Relaxed structures: InAlN2

Biaxial strain was applied to InAlN2 in the (11-20) plane. Positive strain is tensile. Indices refer to the conventional cell of the ordered crystal (P3m1). The atoms and the rest of the lattice relaxed, so that the only stress is the imposed one.

InAlN2 (P3m1), -2% biaxial strain in the (11-20) plane, relaxed in PBEsol (VASP):
{"group": "Cm", "cell": {"a": 5.614, "b": 3.365, "c": 5.34, "beta": 90.0}, "sites": [["Al", "2a", 0.1663, 0.5, 0.0023], ["In", "2a", 0.0022, 0, 0.5033], ["N", "2a", 0.0031, 0, 0.9061], ["N", "2a", 0.1617, 0.5, 0.3483]]}

InAlN2 (P3m1), -1% biaxial strain in the (11-20) plane, relaxed in PBEsol (VASP):
{"group": "Cm", "cell": {"a": 5.671, "b": 3.335, "c": 5.394, "beta": 90.0}, "sites": [["Al", "2a", 0.1665, 0.5, 0.0032], ["In", "2a", 0.0011, 0, 0.5042], ["N", "2a", 0.0014, 0, 0.9052], ["N", "2a", 0.1643, 0.5, 0.3474]]}

InAlN2 (P3m1), +1% biaxial strain in the (11-20) plane, relaxed in PBEsol (VASP):
{"group": "Cm", "cell": {"a": 5.786, "b": 3.282, "c": 5.503, "beta": 90.0}, "sites": [["Al", "2a", 0.3332, 0, 0.995], ["In", "2a", 0.001, 0, 0.4946], ["N", "2a", 0.0011, 0, 0.0964], ["N", "2a", 0.3313, 0, 0.654]]}

InAlN2 (P3m1), +2% biaxial strain in the (11-20) plane, relaxed in PBEsol (VASP):
{"group": "Cm", "cell": {"a": 5.843, "b": 3.261, "c": 5.558, "beta": 90.0}, "sites": [["Al", "2a", 0.3332, 0, 0.9942], ["In", "2a", 0.0019, 0, 0.4943], ["N", "2a", 0.0021, 0, 0.0969], ["N", "2a", 0.3295, 0, 0.6545]]}

InAlN2 (P3m1), +2% biaxial strain in the (11-20) plane, other dimensions held, relaxed in PBEsol (VASP):
{"group": "Cm", "cell": {"a": 5.843, "b": 3.307, "c": 5.558, "beta": 90.0}, "sites": [["Al", "2a", "1/3", 0, 0.9944], ["In", "2a", 0.0011, 0, 0.4954], ["N", "2a", 0.0011, 0, 0.0965], ["N", "2a", 0.3311, 0, 0.6537]]}
